Relaxed structures: TiPdSi2

Films of TiPdSi2 with (010) faces were cut to different thicknesses. Each has the bulk's composition, and bare surfaces. Indices refer to the conventional cell of the ordered crystal (P21/m). The in-plane lattice was held at the bulk's, and all atoms relaxed.

The (010) surface of TiPdSi2 (P21/m), 3.5 Å film, relaxed in PBEsol (Quantum ESPRESSO):
8
Lattice="6.8671 -0.0058 0 -0.286 4.8609 0 0 0 14.7611" pbc="T T F"
Si 3.277 0.588 6.293
Si 6.613 1.727 6.465
Ti 2.05 2.933 6.612
Pd 5.23 4.487 6.927
Pd 1.351 0.368 7.834
Ti 4.531 1.922 8.149
Si -0.032 3.128 8.297
Si 3.305 4.267 8.468

The (010) surface of TiPdSi2 (P21/m), 5.3 Å film, relaxed in PBEsol (Quantum ESPRESSO):
12
Lattice="6.8671 -0.0058 0 -0.286 4.8609 0 0 0 16.5223" pbc="T T F"
Si 3.145 0.582 6.278
Si 6.644 1.654 6.508
Ti 1.998 2.923 6.615
Pd 5.235 4.422 6.762
Pd 1.422 0.547 8.261
Ti 4.43 1.88 8.261
Si -0.037 3.236 8.261
Si 3.396 4.246 8.261
Pd 5.235 4.422 9.761
Ti 1.998 2.923 9.908
Si 6.644 1.654 10.014
Si 3.145 0.582 10.244

The (010) surface of TiPdSi2 (P21/m), 7.0 Å film, relaxed in PBEsol (Quantum ESPRESSO):
16
Lattice="6.8671 -0.0058 0 -0.286 4.8609 0 0 0 18.2834" pbc="T T F"
Si 3.042 0.597 6.317
Si 6.629 1.753 6.456
Ti 2.005 2.968 6.566
Pd 5.468 4.414 6.92
Ti 4.494 1.856 8.224
Si 3.487 4.21 8.193
Pd 1.367 0.575 8.288
Si 0.115 3.184 8.302
Si 6.466 1.671 9.981
Pd 5.214 4.28 9.995
Si 3.094 0.645 10.09
Ti 2.087 2.999 10.059
Pd 1.113 0.442 11.364
Ti 4.576 1.888 11.718
Si -0.048 3.102 11.828
Si 3.539 4.258 11.967
